Relaxed structures: CaPdAlSi2

In CaPdAlSi2, every Pd atom was replaced by Co, Ni, Rh or Au. Each began in the structure of CaPdAlSi2, and the atoms and the lattice relaxed within its symmetry.

CaPdAlSi2 (I-4m2), relaxed in LAK (VASP):
{"group": "I-4m2", "cell": {"a": 4.11, "c": 10.545}, "sites": [["Al", "2c", 0, 0.5, 0.25], ["Ca", "2a", 0, 0, 0], ["Pd", "2d", 0, 0.5, 0.75], ["Si", "4e", 0, 0, 0.3892]]}

CaPdAlSi2 (I-4m2), relaxed in mBEEF (VASP):
{"group": "I-4m2", "cell": {"a": 4.095, "c": 10.432}, "sites": [["Al", "2c", 0, 0.5, 0.25], ["Ca", "2a", 0, 0, 0], ["Pd", "2d", 0, 0.5, 0.75], ["Si", "4e", 0, 0, 0.3874]]}

CaPdAlSi2 (I-4m2), relaxed in HSE12s (our DFT code):
{"group": "I-4m2", "cell": {"a": 4.088, "c": 10.5}, "sites": [["Al", "2c", 0, 0.5, 0.25], ["Ca", "2a", 0, 0, 0], ["Pd", "2d", 0, 0.5, 0.75], ["Si", "4e", 0, 0, 0.3884]]}

CaPdAlSi2 (I-4m2), relaxed in AM05 (SIESTA):
{"group": "I-4m2", "cell": {"a": 4.055, "c": 10.52}, "sites": [["Al", "2c", 0, 0.5, 0.25], ["Ca", "2a", 0, 0, 0], ["Pd", "2d", 0, 0.5, 0.75], ["Si", "4e", 0, 0, 0.389]]}

CaCoAlSi2 (I-4m2), relaxed in PBEsol (our DFT code):
{"group": "I-4m2", "cell": {"a": 3.894, "c": 10.466}, "sites": [["Al", "2c", 0, 0.5, 0.25], ["Ca", "2a", 0, 0, 0], ["Co", "2d", 0, 0.5, 0.75], ["Si", "4e", 0, 0, 0.3848]]}

CaCoAlSi2 (I-4m2), relaxed in LAK (VASP):
{"group": "I-4m2", "cell": {"a": 3.952, "c": 10.461}, "sites": [["Al", "2c", 0, 0.5, 0.25], ["Ca", "2a", 0, 0, 0], ["Co", "2d", 0, 0.5, 0.75], ["Si", "4e", 0, 0, 0.3845]]}

CaCoAlSi2 (I-4m2), relaxed in mBEEF (VASP):
{"group": "I-4m2", "cell": {"a": 3.943, "c": 10.387}, "sites": [["Al", "2c", 0, 0.5, 0.25], ["Ca", "2a", 0, 0, 0], ["Co", "2d", 0, 0.5, 0.75], ["Si", "4e", 0, 0, 0.3834]]}

CaCoAlSi2 (I-4m2), relaxed in HSE06 (our DFT code):
{"group": "I-4m2", "cell": {"a": 3.919, "c": 10.458}, "sites": [["Al", "2c", 0, 0.5, 0.25], ["Ca", "2a", 0, 0, 0], ["Co", "2d", 0, 0.5, 0.75], ["Si", "4e", 0, 0, 0.3841]]}

CaNiAlSi2 (I-4m2), relaxed in PBEsol (our DFT code):
{"group": "I-4m2", "cell": {"a": 3.947, "c": 10.35}, "sites": [["Al", "2c", 0, 0.5, 0.25], ["Ca", "2a", 0, 0, 0], ["Ni", "2d", 0, 0.5, 0.75], ["Si", "4e", 0, 0, 0.3854]]}

CaNiAlSi2 (I-4m2), relaxed in LAK (VASP):
{"group": "I-4m2", "cell": {"a": 4.001, "c": 10.367}, "sites": [["Al", "2c", 0, 0.5, 0.25], ["Ca", "2a", 0, 0, 0], ["Ni", "2d", 0, 0.5, 0.75], ["Si", "4e", 0, 0, 0.3853]]}

CaNiAlSi2 (I-4m2), relaxed in mBEEF (VASP):
{"group": "I-4m2", "cell": {"a": 3.998, "c": 10.298}, "sites": [["Al", "2c", 0, 0.5, 0.25], ["Ca", "2a", 0, 0, 0], ["Ni", "2d", 0, 0.5, 0.75], ["Si", "4e", 0, 0, 0.3842]]}

CaNiAlSi2 (I-4m2), relaxed in HSE06 (our DFT code):
{"group": "I-4m2", "cell": {"a": 3.984, "c": 10.347}, "sites": [["Al", "2c", 0, 0.5, 0.25], ["Ca", "2a", 0, 0, 0], ["Ni", "2d", 0, 0.5, 0.75], ["Si", "4e", 0, 0, 0.3852]]}

CaRhAlSi2 (I-4m2), relaxed in PBEsol (our DFT code):
{"group": "I-4m2", "cell": {"a": 3.956, "c": 10.637}, "sites": [["Al", "2c", 0, 0.5, 0.25], ["Ca", "2a", 0, 0, 0], ["Rh", "2d", 0, 0.5, 0.75], ["Si", "4e", 0, 0, 0.3884]]}

CaRhAlSi2 (I-4m2), relaxed in LAK (VASP):
{"group": "I-4m2", "cell": {"a": 4.019, "c": 10.63}, "sites": [["Al", "2c", 0, 0.5, 0.25], ["Ca", "2a", 0, 0, 0], ["Rh", "2d", 0, 0.5, 0.75], ["Si", "4e", 0, 0, 0.388]]}

CaRhAlSi2 (I-4m2), relaxed in mBEEF (VASP):
{"group": "I-4m2", "cell": {"a": 4.004, "c": 10.534}, "sites": [["Al", "2c", 0, 0.5, 0.25], ["Ca", "2a", 0, 0, 0], ["Rh", "2d", 0, 0.5, 0.75], ["Si", "4e", 0, 0, 0.3866]]}

CaRhAlSi2 (I-4m2), relaxed in HSE06 (our DFT code):
{"group": "I-4m2", "cell": {"a": 3.99, "c": 10.596}, "sites": [["Al", "2c", 0, 0.5, 0.25], ["Ca", "2a", 0, 0, 0], ["Rh", "2d", 0, 0.5, 0.75], ["Si", "4e", 0, 0, 0.3874]]}

CaAuAlSi2 (I-4m2), unstable to distortion according to a learned potential, relaxed in PBEsol (our DFT code):
{"group": "I-4m2", "cell": {"a": 4.245, "c": 10.197}, "sites": [["Al", "2c", 0, 0.5, 0.25], ["Au", "2d", 0, 0.5, 0.75], ["Ca", "2a", 0, 0, 0], ["Si", "4e", 0, 0, 0.3863]]}

CaAuAlSi2 (I-4m2), unstable to distortion according to a learned potential, relaxed in LAK (VASP):
{"group": "I-4m2", "cell": {"a": 4.287, "c": 10.231}, "sites": [["Al", "2c", 0, 0.5, 0.25], ["Au", "2d", 0, 0.5, 0.75], ["Ca", "2a", 0, 0, 0], ["Si", "4e", 0, 0, 0.3867]]}

CaAuAlSi2 (I-4m2), unstable to distortion according to a learned potential, relaxed in mBEEF (VASP):
{"group": "I-4m2", "cell": {"a": 4.267, "c": 10.154}, "sites": [["Al", "2c", 0, 0.5, 0.25], ["Au", "2d", 0, 0.5, 0.75], ["Ca", "2a", 0, 0, 0], ["Si", "4e", 0, 0, 0.3853]]}

CaAuAlSi2 (I-4m2), unstable to distortion according to a learned potential, relaxed in HSE12s (our DFT code):
{"group": "I-4m2", "cell": {"a": 4.268, "c": 10.29}, "sites": [["Al", "2c", 0, 0.5, 0.25], ["Au", "2d", 0, 0.5, 0.75], ["Ca", "2a", 0, 0, 0], ["Si", "4e", 0, 0, 0.3867]]}

CaAuAlSi2 (I-4m2), unstable to distortion according to a learned potential, relaxed in HSE06 (our DFT code):
{"group": "I-4m2", "cell": {"a": 4.263, "c": 10.303}, "sites": [["Al", "2c", 0, 0.5, 0.25], ["Au", "2d", 0, 0.5, 0.75], ["Ca", "2a", 0, 0, 0], ["Si", "4e", 0, 0, 0.3868]]}

CaAuAlSi2 (I-4m2), unstable to distortion according to a learned potential, relaxed in AM05 (SIESTA):
{"group": "I-4m2", "cell": {"a": 4.235, "c": 10.264}, "sites": [["Al", "2c", 0, 0.5, 0.25], ["Au", "2d", 0, 0.5, 0.75], ["Ca", "2a", 0, 0, 0], ["Si", "4e", 0, 0, 0.387]]}

CaNiAlSi2 (I-4m2), held on the lattice of CaPdAlSi2, relaxed in r2SCAN (our DFT code):
{"group": "I-4m2", "cell": {"a": 4.082, "c": 10.532}, "sites": [["Al", "2c", 0, 0.5, 0.25], ["Ca", "2a", 0, 0, 0], ["Ni", "2d", 0, 0.5, 0.75], ["Si", "4e", 0, 0, 0.3833]]}

CaNiAlSi2 (I-4m2), held on the lattice of CaPdAlSi2, relaxed in PBEsol (our DFT code):
{"group": "I-4m2", "cell": {"a": 4.046, "c": 10.518}, "sites": [["Al", "2c", 0, 0.5, 0.25], ["Ca", "2a", 0, 0, 0], ["Ni", "2d", 0, 0.5, 0.75], ["Si", "4e", 0, 0, 0.3841]]}

CaNiAlSi2 (I-4m2), held on the lattice of CaPdAlSi2, relaxed in LAK (VASP):
{"group": "I-4m2", "cell": {"a": 4.11, "c": 10.546}, "sites": [["Al", "2c", 0, 0.5, 0.25], ["Ca", "2a", 0, 0, 0], ["Ni", "2d", 0, 0.5, 0.75], ["Si", "4e", 0, 0, 0.3843]]}

CaNiAlSi2 (I-4m2), held on the lattice of CaPdAlSi2, relaxed in mBEEF (VASP):
{"group": "I-4m2", "cell": {"a": 4.095, "c": 10.432}, "sites": [["Al", "2c", 0, 0.5, 0.25], ["Ca", "2a", 0, 0, 0], ["Ni", "2d", 0, 0.5, 0.75], ["Si", "4e", 0, 0, 0.3832]]}

CaNiAlSi2 (I-4m2), held on the lattice of CaPdAlSi2, relaxed in HSE06 (our DFT code):
{"group": "I-4m2", "cell": {"a": 4.087, "c": 10.516}, "sites": [["Al", "2c", 0, 0.5, 0.25], ["Ca", "2a", 0, 0, 0], ["Ni", "2d", 0, 0.5, 0.75], ["Si", "4e", 0, 0, 0.3841]]}
